Crystal record: Mg3RuPd2InPb2 (Amm2)

This crystal was built from Mg3RuPd2Sn3 (P-62m) by replacing Sn by Ge, then replacing 33.3% of the Ge by In in an ordered pattern, then replacing Ge by Pb.

How was it computed?
The DFT code relaxed the cell in r2SCAN, with the DFT code's soft PAW datasets, plane waves to 500 eV, Gaussian smearing of 0.1 eV. A copy was also relaxed with the hybrid HSE06 and PBEsol.

Computing times, on virtual CPUs of a shared AMD EPYC server
Method | k-points | One run
r2SCAN | 6×6×11 | 2.5 min on 1 CPU
PBEsol | 6×6×11 | 85 s on 1 CPU
r2SCAN+rVV10+SOC | 6×6×11 | 1.7 min on 4 CPUs
HSE06 | 6×6×10 | 84 s on 12 CPUs
HISS | 6×6×10 | 1.7 min on 12 CPUs
One run is the wall time to compute the 9-atom cell from scratch, at fixed geometry with those k-points, plus any analysis of its bands, orbitals and charges, which differs between methods.

HSE06 tends to make a metal's bands too wide and its moments too large, so a GGA is often nearer to measurement. The density of states is a broadened average over interpolated bands, and can be 20% or more from the value at the Fermi level itself.

What does the calculation predict?
Property | Method and value
Formation energy (eV/atom) | r2SCAN gives −0.280, HSE06 gives −0.364, PBEsol gives −0.258
Volume per atom (Å³) | r2SCAN gives 19.37, HSE06 gives 19.32, PBEsol gives 19.07
Bulk modulus (GPa) | r2SCAN gives 87, PBEsol gives 89
Density of states at E_F (states/eV per atom) | r2SCAN gives 0.43, HSE06 gives 0.39, PBEsol gives 0.45
Shear modulus (GPa) | r2SCAN gives 26, PBEsol gives 28

It has no band gap in r2SCAN. It has none in HSE06 or HISS either.

What is known of its stability?
At 0 K, PBEsol finds no imaginary vibration at the zone centre, though the machine-learned potential PET-MAD-S 1.6 finds a vibration that is very soft or unstable.

Where are the atoms?
The crystal is orthorhombic (Amm2). Its primitive cell in extended XYZ format, in Å:
9
Lattice="7.682 -0.0271 0 -3.8644 6.6934 0 0 0 3.3971" pbc="T T T"
Mg -2.343 4.059 0
Mg 4.756 0.052 0
Mg 1.394 2.573 0
Ru -0.01 0.017 0
Pd 3.873 2.22 1.699
Pd -0.041 4.422 1.699
In -1.085 1.879 1.699
Pb -1.698 6.685 1.699
Pb 2.742 4.786 1.699